Relaxed structures: Mg2Si

In Mg2Si, one Mg atom in 16 was replaced by Co, Ni or Mo. All runs used one cell of 24 atoms, in which the atoms and the lattice relaxed.

Mg2Si (Fm-3m), relaxed in GAM (VASP):
{"group": "Fm-3m", "cell": {"a": 6.251}, "sites": [["Mg", "8c", 0.25, 0.25, 0.25], ["Si", "4a", 0, 0, 0]]}

Co substituting for Mg in Mg2Si (Fm-3m), 1 in 16, spin-polarized, relaxed in PBEsol (GPAW):
{"group": "F-43m", "cell": {"a": 12.502}, "sites": [["Co", "4a", 0, 0, 0], ["Mg", "4b", 0, 0, 0.5], ["Mg", "4c", 0.25, 0.25, 0.25], ["Mg", "4d", 0.25, 0.25, 0.75], ["Mg", "24f", 0, 0, 0.2483], ["Mg", "24g", 0.0018, 0.25, 0.25], ["Si", "16e", 0.1144, 0.1144, 0.1144], ["Si", "16e", 0.1247, 0.1247, 0.6247]]}

Co substituting for Mg in Mg2Si (Fm-3m), 1 in 16, spin-polarized, relaxed in GAM (VASP):
{"group": "F-43m", "cell": {"a": 12.377}, "sites": [["Co", "4a", 0, 0, 0], ["Mg", "4b", 0, 0, 0.5], ["Mg", "4c", 0.25, 0.25, 0.25], ["Mg", "4d", 0.25, 0.25, 0.75], ["Mg", "24f", 0, 0, 0.249], ["Mg", "24g", 0.0028, 0.25, 0.25], ["Si", "16e", 0.1149, 0.1149, 0.1149], ["Si", "16e", 0.125, 0.125, 0.625]]}

Ni substituting for Mg in Mg2Si (Fm-3m), 1 in 16, spin-polarized, relaxed in PBEsol (GPAW):
{"group": "F-43m", "cell": {"a": 12.513}, "sites": [["Mg", "4b", 0, 0, 0.5], ["Mg", "4c", 0.25, 0.25, 0.25], ["Mg", "4d", 0.25, 0.25, 0.75], ["Mg", "24f", 0, 0, 0.2467], ["Mg", "24g", 0.0017, 0.25, 0.25], ["Ni", "4a", 0, 0, 0], ["Si", "16e", 0.1172, 0.1172, 0.1172], ["Si", "16e", 0.1247, 0.1247, 0.6247]]}

Ni substituting for Mg in Mg2Si (Fm-3m), 1 in 16, spin-polarized, relaxed in GAM (VASP):
{"group": "F-43m", "cell": {"a": 12.383}, "sites": [["Mg", "4b", 0, 0, 0.5], ["Mg", "4c", 0.25, 0.25, 0.25], ["Mg", "4d", 0.25, 0.25, 0.75], ["Mg", "24f", 0, 0, 0.2475], ["Mg", "24g", 0.0023, 0.25, 0.25], ["Ni", "4a", 0, 0, 0], ["Si", "16e", 0.1174, 0.1174, 0.1174], ["Si", "16e", 0.1248, 0.1248, 0.6248]]}

Mo substituting for Mg in Mg2Si (Fm-3m), 1 in 16, spin-polarized, relaxed in PBEsol (GPAW):
{"group": "F-43m", "cell": {"a": 12.55}, "sites": [["Mg", "4b", 0, 0, 0.5], ["Mg", "4c", 0.25, 0.25, 0.25], ["Mg", "4d", 0.25, 0.25, 0.75], ["Mg", "24f", 0, 0, 0.2494], ["Mg", "24g", 0.0004, 0.25, 0.75], ["Mo", "4a", 0, 0, 0], ["Si", "16e", 0.1179, 0.1179, 0.1179], ["Si", "16e", 0.1246, 0.1246, 0.6246]]}

Mo substituting for Mg in Mg2Si (Fm-3m), 1 in 16, spin-polarized, relaxed in GAM (VASP):
{"group": "F-43m", "cell": {"a": 12.437}, "sites": [["Mg", "4b", 0, 0, 0.5], ["Mg", "4c", 0.25, 0.25, 0.25], ["Mg", "4d", 0.25, 0.25, 0.75], ["Mg", "24f", 0, 0, 0.2487], ["Mg", "24g", 0.0001, 0.25, 0.75], ["Mo", "4a", 0, 0, 0], ["Si", "16e", 0.1193, 0.1193, 0.1193], ["Si", "16e", 0.1245, 0.1245, 0.6245]]}
